Relaxed structures: Ta2NbN3

In Ta2NbN3, every Nb atom was replaced by Ti, V or Zr. Each began in the structure of Ta2NbN3, and the atoms and the lattice relaxed within its symmetry.

Ta2NbN3 (P63/mmc), relaxed in BEEF-vdW (VASP):
{"group": "P6_3/mmc", "cell": {"a": 2.928, "c": 17.732}, "sites": [["N", "2d", "1/3", "2/3", 0.75], ["N", "4f", "1/3", "2/3", 0.0847], ["Nb", "2a", 0, 0, 0], ["Ta", "4e", 0, 0, 0.1663]]}

Ta2NbN3 (P63/mmc), relaxed in LDA (Quantum ESPRESSO):
{"group": "P6_3/mmc", "cell": {"a": 2.879, "c": 17.413}, "sites": [["N", "2d", "1/3", "2/3", 0.75], ["N", "4f", "1/3", "2/3", 0.0846], ["Nb", "2a", 0, 0, 0], ["Ta", "4e", 0, 0, 0.1664]]}

Ta2TiN3 (P63/mmc), relaxed in PBEsol (our DFT code):
{"group": "P6_3/mmc", "cell": {"a": 2.898, "c": 16.977}, "sites": [["N", "2d", "1/3", "2/3", 0.75], ["N", "4f", "1/3", "2/3", 0.0795], ["Ta", "4e", 0, 0, 0.1638], ["Ti", "2a", 0, 0, 0]]}

Ta2TiN3 (P63/mmc), relaxed in r2SCAN+SOC (our DFT code):
{"group": "P6_3/mmc", "cell": {"a": 2.915, "c": 17.021}, "sites": [["N", "2d", "1/3", "2/3", 0.75], ["N", "4f", "1/3", "2/3", 0.079], ["Ta", "4e", 0, 0, 0.1637], ["Ti", "2a", 0, 0, 0]]}

Ta2TiN3 (P63/mmc), relaxed in HSE06 (our DFT code):
{"group": "P6_3/mmc", "cell": {"a": 2.902, "c": 16.982}, "sites": [["N", "2d", "1/3", "2/3", 0.75], ["N", "4f", "1/3", "2/3", 0.0788], ["Ta", "4e", 0, 0, 0.1637], ["Ti", "2a", 0, 0, 0]]}

Ta2VN3 (P63/mmc), relaxed in PBEsol (our DFT code):
{"group": "P6_3/mmc", "cell": {"a": 2.851, "c": 16.925}, "sites": [["N", "2d", "1/3", "2/3", 0.75], ["N", "4f", "1/3", "2/3", 0.0763], ["Ta", "4e", 0, 0, 0.1628], ["V", "2a", 0, 0, 0]]}

Ta2VN3 (P63/mmc), relaxed in BEEF-vdW (VASP):
{"group": "P6_3/mmc", "cell": {"a": 2.887, "c": 17.114}, "sites": [["N", "2d", "1/3", "2/3", 0.75], ["N", "4f", "1/3", "2/3", 0.0767], ["Ta", "4e", 0, 0, 0.1628], ["V", "2a", 0, 0, 0]]}

Ta2VN3 (P63/mmc), relaxed in LDA (Quantum ESPRESSO):
{"group": "P6_3/mmc", "cell": {"a": 2.833, "c": 16.808}, "sites": [["N", "2d", "1/3", "2/3", 0.75], ["N", "4f", "1/3", "2/3", 0.0761], ["Ta", "4e", 0, 0, 0.1628], ["V", "2a", 0, 0, 0]]}

Ta2VN3 (P63/mmc), relaxed in r2SCAN+SOC (our DFT code):
{"group": "P6_3/mmc", "cell": {"a": 2.867, "c": 16.978}, "sites": [["N", "2d", "1/3", "2/3", 0.75], ["N", "4f", "1/3", "2/3", 0.0762], ["Ta", "4e", 0, 0, 0.1628], ["V", "2a", 0, 0, 0]]}

Ta2VN3 (P63/mmc), relaxed in HSE06 (our DFT code):
{"group": "P6_3/mmc", "cell": {"a": 2.853, "c": 16.937}, "sites": [["N", "2d", "1/3", "2/3", 0.75], ["N", "4f", "1/3", "2/3", 0.0766], ["Ta", "4e", 0, 0, 0.1628], ["V", "2a", 0, 0, 0]]}

Ta2ZrN3 (P63/mmc), relaxed in PBEsol (our DFT code):
{"group": "P6_3/mmc", "cell": {"a": 2.955, "c": 17.592}, "sites": [["N", "2d", "1/3", "2/3", 0.75], ["N", "4f", "1/3", "2/3", 0.0894], ["Ta", "4e", 0, 0, 0.1673], ["Zr", "2a", 0, 0, 0]]}

Ta2ZrN3 (P63/mmc), relaxed in r2SCAN+SOC (our DFT code):
{"group": "P6_3/mmc", "cell": {"a": 2.973, "c": 17.664}, "sites": [["N", "2d", "1/3", "2/3", 0.75], ["N", "4f", "1/3", "2/3", 0.09], ["Ta", "4e", 0, 0, 0.1675], ["Zr", "2a", 0, 0, 0]]}

Ta2ZrN3 (P63/mmc), relaxed in HSE06 (our DFT code):
{"group": "P6_3/mmc", "cell": {"a": 2.962, "c": 17.603}, "sites": [["N", "2d", "1/3", "2/3", 0.75], ["N", "4f", "1/3", "2/3", 0.0896], ["Ta", "4e", 0, 0, 0.1673], ["Zr", "2a", 0, 0, 0]]}

Ta2ZrN3 (P63/mmc), held on the lattice of Ta2NbN3, relaxed in r2SCAN (our DFT code):
{"group": "P6_3/mmc", "cell": {"a": 2.911, "c": 17.625}, "sites": [["N", "2d", "1/3", "2/3", 0.75], ["N", "4f", "1/3", "2/3", 0.0895], ["Ta", "4e", 0, 0, 0.1674], ["Zr", "2a", 0, 0, 0]]}

Ta2ZrN3 (P63/mmc), held on the lattice of Ta2NbN3, relaxed in PBEsol (our DFT code):
{"group": "P6_3/mmc", "cell": {"a": 2.896, "c": 17.528}, "sites": [["N", "2d", "1/3", "2/3", 0.75], ["N", "4f", "1/3", "2/3", 0.089], ["Ta", "4e", 0, 0, 0.1673], ["Zr", "2a", 0, 0, 0]]}

Ta2ZrN3 (P63/mmc), held on the lattice of Ta2NbN3, relaxed in r2SCAN+SOC (our DFT code):
{"group": "P6_3/mmc", "cell": {"a": 2.912, "c": 17.612}, "sites": [["N", "2d", "1/3", "2/3", 0.75], ["N", "4f", "1/3", "2/3", 0.0895], ["Ta", "4e", 0, 0, 0.1674], ["Zr", "2a", 0, 0, 0]]}

Ta2ZrN3 (P63/mmc), held on the lattice of Ta2NbN3, relaxed in HSE06 (our DFT code):
{"group": "P6_3/mmc", "cell": {"a": 2.899, "c": 17.543}, "sites": [["N", "2d", "1/3", "2/3", 0.75], ["N", "4f", "1/3", "2/3", 0.0892], ["Ta", "4e", 0, 0, 0.1673], ["Zr", "2a", 0, 0, 0]]}
